Computed properties of Cu2ZrSe3 (P21/m)

This crystal was modelled from Cu2HfSe3 (P21/m) by replacing Hf by Zr.

Method
The geometry is from r2SCAN+D3(BJ) (VASP, 500 eV cutoff) under symmetry constraints. Single-point runs followed with the hybrid HSE06+D3(BJ) (VASP). Values from rev-vdW-DF2 (Quantum ESPRESSO) and the machine-learned potential PET-OMat-S+D3(BJ) follow a separate relaxation.

Computing times, on virtual CPUs of a shared AMD EPYC server
Method | k-points | One run
r2SCAN+D3(BJ) (VASP) | 4×7×3 | not given
r2SCAN+D3(BJ) (GPAW) | 4×7×3 | 18 min on 8 CPUs
rev-vdW-DF2 (Quantum ESPRESSO) | 4×7×3 | not given
mBEEF (VASP) | 4×7×3 | not given
mBJ (VASP) | 4×7×3 | not given
HSE06+D3(BJ) (VASP) | 2×4×2 | not given
PET-OMat-S+D3(BJ) | n/a | under 1 s on 1 CPU
One run is the wall time to compute the 12-atom cell from scratch, at fixed geometry with those k-points, plus any analysis of its bands, orbitals and charges, which differs between methods.

Structure
The crystal is monoclinic (P21/m). Its primitive cell in POSCAR format:
Cu2ZrSe3
1.0
6.9349 0 0.2996
0 3.7723 0
-2.2325 0 9.7338
Cu Se Zr
4 6 2
Direct
0.0592 0.75 0.4231
0.9408 0.25 0.5769
0.5827 0.75 0.0832
0.4173 0.25 0.9168
0.5912 0.75 0.8376
0.4088 0.25 0.1624
0.7231 0.75 0.4955
0.2769 0.25 0.5045
0.9372 0.75 0.1754
0.0628 0.25 0.8246
0.246 0.75 0.706
0.754 0.25 0.294

Stability
At 0 K, PET-OMat-S+D3(BJ) finds no imaginary vibration in a supercell of 48 atoms.

Properties
Property | Method and value
Band gap (eV) | r2SCAN+D3(BJ) gives 0.48, HSE06+D3(BJ) gives 1.05, rev-vdW-DF2 gives 0.25
Formation energy (eV/atom) | r2SCAN+D3(BJ) gives −0.830, rev-vdW-DF2 gives −0.716, PET-OMat-S+D3(BJ) gives −0.684
Volume per atom (Å³) | r2SCAN+D3(BJ) gives 21.43, rev-vdW-DF2 gives 21.48, PET-OMat-S+D3(BJ) gives 20.41
Bulk modulus (GPa) | PET-OMat-S+D3(BJ) gives 42
Harmonic-mean electron mass (m_e) | r2SCAN+D3(BJ) gives 0.558

In r2SCAN+D3(BJ) the gap is indirect; the valence edge is mainly Cu d and Se p; the conduction edge is mainly Zr d.